Hexagonal CrTaS4 from first principles

This crystal was built from CrNbS4 (P-6m2; itself made from MoSe2 by substitution) by replacing Nb by Ta.

How was it computed?
Structure relaxed by rVV10 in a DFT program. Relaxed separately: r2SCAN+rVV10.

Computing times, on virtual CPUs of a shared Intel Xeon (Granite Rapids) server
Method | k-points | One run
rVV10 | 13×13×3 | 45 s on 1 CPU
r2SCAN+rVV10 | 13×13×3 | 38 s on 1 CPU
One run is the wall time to compute the 6-atom cell from scratch, at fixed geometry with those k-points, plus any analysis of its bands, orbitals and charges, which differs between methods.

The density of states is a broadened average over interpolated bands, and can be 20% or more from the value at the Fermi level itself. The properties listed below are for a state without spin. A further run found that under rVV10 a magnetic state lies lower, so the missing moment comes from the set-up and isn't that functional's prediction. The formation energy's elemental references include the S8 molecule. The geometry comes from the rVV10 functional, which tends to make lattice constants too large, by up to about 3%.

Where are the atoms?
data_CrTaS4
_symmetry_space_group_name_H-M 'P-6m2'
_symmetry_Int_Tables_number 187
_cell_length_a 3.24
_cell_length_b 3.24
_cell_length_c 12.172
_cell_angle_alpha 90
_cell_angle_beta 90
_cell_angle_gamma 120
loop_
_atom_site_label
_atom_site_fract_x
_atom_site_fract_y
_atom_site_fract_z
S1 0.3333 0.6667 0.3819
S2 0.6667 0.3333 0.1328
Cr1 0.6667 0.3333 0.5
Ta1 0.3333 0.6667 0

What does the calculation predict?
Property | rVV10 | r2SCAN+rVV10
Formation energy (eV/atom) | −0.904 | n/a
Volume per atom (Å³) | 18.45 | 17.95
Density of states at E_F (states/eV per atom) | 0.45 | 0.40

It has no band gap in rVV10, and the states at the Fermi level are mainly Ta d and S p.